Crystal record: NbMoSe4 (C2/m)

The starting structure is that of MoSe2 (P6_3/mmc), with 1/2 of the Mo replaced by Nb in one ordered arrangement.

How was it computed?
We optimised the atoms and lattice with plane-wave r2SCAN+D3(BJ) in our DFT code, keeping the symmetry. We then ran the hybrid HSE06+D3(BJ) (our DFT code) and LDA (VASP) on the result. For comparison we relaxed it with rVV10 (our DFT code).

Computing times, on virtual CPUs of a shared AMD EPYC server
Method | k-points | One run
r2SCAN+D3(BJ) (our DFT code) | 9×5×9 | 2.8 min on 2 CPUs
r2SCAN+D3(BJ) (VASP) | 9×5×9 | not given
rVV10 (our DFT code) | 9×5×9 | 2.1 min on 2 CPUs
LDA (VASP) | 9×5×9 | not given
r2SCAN (our DFT code) | 9×5×9 | 92 s on 2 CPUs
mBEEF (VASP) | 9×5×9 | not given
HSE06+D3(BJ) (our DFT code) | 9×5×9 | 2.8 min on 16 CPUs
One run is the wall time to compute the 12-atom cell from scratch, at fixed geometry with those k-points, plus any analysis of its bands, orbitals and charges, which differs between methods.

HSE06+D3(BJ) tends to make a metal's bands too wide and its moments too large, so a GGA is often nearer to measurement. The density of states is a broadened average over interpolated bands, and can be 20% or more from the value at the Fermi level itself.

What does the calculation predict?
Property | Method and value
Formation energy (eV/atom) | r2SCAN+D3(BJ) gives −0.855, rVV10 gives −0.686
Volume per atom (Å³) | r2SCAN+D3(BJ) gives 21.20, rVV10 gives 22.05
Density of states within 0.4 eV of E_F (states/eV per atom) | r2SCAN+D3(BJ) gives 0.51, HSE06+D3(BJ) gives 0.38, rVV10 gives 0.60, LDA gives 0.57

It has no band gap in r2SCAN+D3(BJ), and the states at the Fermi level are mainly Mo d, Nb d and Se p. It has none in HSE06+D3(BJ) either.

Where are the atoms?
Monoclinic, C2/m (No. 12), with a = 26.286 Å, b = 3.385 Å, c = 5.865 Å, β = 102.8°
Se 4i (0.5595, 0, 0.223), 4i (0.3093, 0, 0.647), 4i (0.0618, 0, 0.733), 4i (0.8115, 0, 0.141)
Nb 4i (0.1251, 0, 0.451)
Mo 4i (0.3749, 0, 0.035)